Relaxed structures: KRbCdSnCl6

In KRbCdSnCl6, every K atom was replaced by Na or Cs. Each began in the structure of KRbCdSnCl6, and the atoms and the lattice relaxed within its symmetry.

KRbCdSnCl6 (R3), relaxed in r2SCAN (our DFT code):
{"group": "R3", "cell": {"a": 7.593, "c": 18.016}, "sites": [["Cd", "3a", 0, 0, 0.9995], ["Cl", "9b", 0.0181, 0.4393, 0.7527], ["Cl", "9b", 0.0891, 0.741, 0.5864], ["K", "3a", 0, 0, 0.2292], ["Rb", "3a", 0, 0, 0.7527], ["Sn", "3a", 0, 0, 0.5011]]}

KRbCdSnCl6 (R3), relaxed in vdW-DF3-opt2 (Quantum ESPRESSO):
{"group": "R3", "cell": {"a": 7.587, "c": 17.648}, "sites": [["Cd", "3a", 0, 0, 0.9989], ["Cl", "9b", 0.0186, 0.4319, 0.7529], ["Cl", "9b", 0.0811, 0.7337, 0.5862], ["K", "3a", 0, 0, 0.2305], ["Rb", "3a", 0, 0, 0.7526], ["Sn", "3a", 0, 0, 0.5008]]}

KRbCdSnCl6 (R3), relaxed in r2SCAN+rVV10 (our DFT code):
{"group": "R3", "cell": {"a": 7.563, "c": 17.713}, "sites": [["Cd", "3a", 0, 0, 0.9994], ["Cl", "9b", 0.018, 0.4362, 0.7525], ["Cl", "9b", 0.0867, 0.7381, 0.5859], ["K", "3a", 0, 0, 0.2317], ["Rb", "3a", 0, 0, 0.7527], ["Sn", "3a", 0, 0, 0.501]]}

RbNaCdSnCl6 (R3), relaxed in PBEsol (our DFT code):
{"group": "R3", "cell": {"a": 7.338, "c": 18.113}, "sites": [["Cd", "3a", 0, 0, 0.0029], ["Cl", "9b", 0.0236, 0.6387, 0.7466], ["Cl", "9b", 0.1074, 0.3547, 0.576], ["Na", "3a", 0, 0, 0.7958], ["Rb", "3a", 0, 0, 0.2396], ["Sn", "3a", 0, 0, 0.4937]]}

RbNaCdSnCl6 (R3), relaxed in vdW-DF3-opt2 (Quantum ESPRESSO):
{"group": "R3", "cell": {"a": 7.322, "c": 18.316}, "sites": [["Cd", "3a", 0, 0, 0.9967], ["Cl", "9b", 0.0234, 0.4347, 0.7602], ["Cl", "9b", 0.0372, 0.6896, 0.5931], ["Na", "3a", 0, 0, 0.2059], ["Rb", "3a", 0, 0, 0.7322], ["Sn", "3a", 0, 0, 0.5055]]}

RbNaCdSnCl6 (R3), relaxed in r2SCAN+rVV10 (our DFT code):
{"group": "R3", "cell": {"a": 7.337, "c": 18.093}, "sites": [["Cd", "3a", 0, 0, 0.9972], ["Cl", "9b", 0.0205, 0.4391, 0.7587], ["Cl", "9b", 0.0442, 0.6883, 0.5893], ["Na", "3a", 0, 0, 0.205], ["Rb", "3a", 0, 0, 0.7469], ["Sn", "3a", 0, 0, 0.5069]]}

CsRbCdSnCl6 (R3), relaxed in PBEsol (our DFT code):
{"group": "R3", "cell": {"a": 7.589, "c": 18.158}, "sites": [["Cd", "3a", 0, 0, 0.0005], ["Cl", "9b", 0.0124, 0.4462, 0.7475], ["Cl", "9b", 0.1296, 0.7832, 0.5835], ["Cs", "3a", 0, 0, 0.2494], ["Rb", "3a", 0, 0, 0.7577], ["Sn", "3a", 0, 0, 0.4995]]}

CsRbCdSnCl6 (R3), relaxed in vdW-DF3-opt2 (Quantum ESPRESSO):
{"group": "R3", "cell": {"a": 7.646, "c": 18.049}, "sites": [["Cd", "3a", 0, 0, 0.0007], ["Cl", "9b", 0.0129, 0.4398, 0.748], ["Cl", "9b", 0.1238, 0.7783, 0.5839], ["Cs", "3a", 0, 0, 0.2496], ["Rb", "3a", 0, 0, 0.7545], ["Sn", "3a", 0, 0, 0.4995]]}

CsRbCdSnCl6 (R3), relaxed in r2SCAN+rVV10 (our DFT code):
{"group": "R3", "cell": {"a": 7.613, "c": 18.158}, "sites": [["Cd", "3a", 0, 0, 0.0005], ["Cl", "9b", 0.0129, 0.4478, 0.7479], ["Cl", "9b", 0.1313, 0.7862, 0.5843], ["Cs", "3a", 0, 0, 0.25], ["Rb", "3a", 0, 0, 0.7535], ["Sn", "3a", 0, 0, 0.4996]]}
